Relaxed structures: SnSi4C5

One point defect at a time was put into SnSi4C5: C vacancy (site 5 of 5); Si vacancy (site 1 of 4). The perfect cell has 30 atoms. Its lattice was held, and the atoms relaxed.

A neutral C vacancy (site 5 of 5) in SnSi4C5 (R3m), 30-atom cell, relaxed in PBE:
29
Lattice="0 5.5316 0 -4.7905 2.7658 0 1.5968 0.9219 13.1427" pbc="T T T"
Si -0.001 1.895 0.56
Si -1.643 4.583 0.56
Si -3.15 7.348 0.56
C 0 1.829 2.474
C -1.585 4.617 2.474
C -3.207 7.383 2.474
Si -1.596 2.765 3.091
Si -3.194 5.533 3.091
Si -0.001 5.531 3.104
C -1.594 2.764 4.951
C -3.194 5.535 4.951
C -0.003 5.53 4.965
Sn -3.192 3.689 5.9
Sn 0 3.686 5.914
Sn -1.598 6.454 5.914
C -3.193 3.688 8.128
C 0.001 3.687 8.154
C -1.597 6.454 8.154
Si 0.014 1.836 8.754
Si -1.61 4.602 8.754
Si -3.193 7.392 8.754
C 0.008 1.84 10.672
C -1.603 4.606 10.672
C -3.193 7.384 10.672
Si 0 3.688 11.24
Si -1.596 6.454 11.24
Si -3.193 3.688 11.439
C -0.001 3.688 13.122
C -1.597 6.453 13.122

A neutral Si vacancy (site 1 of 4) in SnSi4C5 (R3m), 30-atom cell, spin-polarized, relaxed in PBE:
29
Lattice="0 5.5316 0 -4.7905 2.7658 0 1.5968 0.9219 13.1427" pbc="T T T"
C -3.193 5.532 0.076
Si -0.038 1.822 0.611
Si -1.558 4.588 0.611
Si -3.193 7.42 0.611
C -0.347 1.644 2.435
C -3.191 2.245 2.434
C -1.248 4.411 2.434
Si -1.595 2.768 3.195
Si 0.003 5.532 3.195
C -3.197 5.53 4.774
C -1.597 2.768 5.04
C 0.002 5.53 5.04
Sn 0.062 3.651 5.932
Sn -3.195 3.76 5.932
Sn -1.66 6.417 5.922
C -1.597 6.454 8.137
C -3.195 3.685 8.152
C -0.003 3.688 8.152
Si -0.007 1.84 8.735
Si -1.598 4.616 8.735
Si -3.189 7.371 8.735
C -0.008 1.839 10.637
C -1.597 4.618 10.637
C -3.187 7.371 10.637
Si -3.194 3.688 11.227
Si 0 3.688 11.227
Si -1.597 6.453 11.278
C -3.193 3.688 13.098
C 0.001 3.688 13.098
